Ni2SnS4 (Fd-3m)

This crystal was derived from Ni2GeO4 (Fd-3m) by replacing O by S, then replacing Ge by Sn.

How was it computed?
r2SCAN: meta-GGA DFT (our DFT code), gave the structure
HSE06: hybrid DFT (our DFT code), relaxed for itself
PBEsol: plane-wave DFT (VASP), relaxed for itself
PET-OMat-S: machine-learned potential, relaxed for itself

Computing times, on virtual CPUs of a shared AMD EPYC server
Method | k-points | One run
r2SCAN (our DFT code) | 5×5×5 | 29 s on 1 CPU
PBEsol (VASP) | 5×5×5 | not given
r2SCAN+rVV10 (our DFT code) | 5×5×5 | 17 s on 1 CPU
HSE06 (our DFT code) | 5×5×5 | 56 s on 6 CPUs
PET-OMat-S | n/a | under 1 s on 1 CPU
PBEsol+DMFT (w2dynamics) | 6×6×6 | not given
One run is the wall time to compute the 14-atom cell from scratch, at fixed geometry with those k-points, plus any analysis of its bands, orbitals and charges, which differs between methods. DMFT's k-points and times are for primitive cells, which can have fewer atoms, and one run covers its bands and all the iterations of its loop.

The properties listed below are for a state with no moment on Ni. The formation energy's elemental references include the S8 molecule. HSE06 tends to make a metal's bands too wide and its moments too large, so a GGA is often nearer to measurement. The density of states is a broadened average over interpolated bands, and can be 20% or more from the value at the Fermi level itself.

Where are the atoms?
Cubic, Fd-3m (No. 227, origin choice 1), with a = 10.056 Å
S 32e (0.1429, 0.1429, 0.3571)
Ni 16c (0.1250, 0.1250, 0.1250)
Sn 8b (0, 0, 1/2)

What does the calculation predict?
Property | r2SCAN | HSE06 | PBEsol | PET-OMat-S
Formation energy (eV/atom) | −0.358 | −0.232 | −0.347 | −0.285
Volume per atom (Å³) | 18.16 | 17.99 | 17.70 | 18.63
Bulk modulus (GPa) | n/a | n/a | n/a | 74
Density of states within 0.4 eV of E_F (states/eV per atom) | 0.75 | 0.60 | 0.70 | n/a
Shear modulus (GPa) | n/a | n/a | n/a | 11

It has no band gap in r2SCAN, and the states at the Fermi level are mainly Ni d and S p. It has none in HSE06 either. LDA in our DFT code disagrees on the bulk modulus, giving 104 GPa. Dynamical mean-field theory (PBEsol+DMFT in w2dynamics; U = 8.5 eV and J = 0.93 eV on Ni d; a static U of 3 eV on S p) describes the paramagnet at 600 K. Such results depend on U and J, and some true Mott insulators stay metals. The paramagnet is a metal whose quasiparticles are damped, so its mass enhancement is rough. It has a mass enhancement of 2.2 and no large unscreened d moment.

What is known of its stability?
At 0 K, PET-OMat-S finds no imaginary vibration at the zone centre.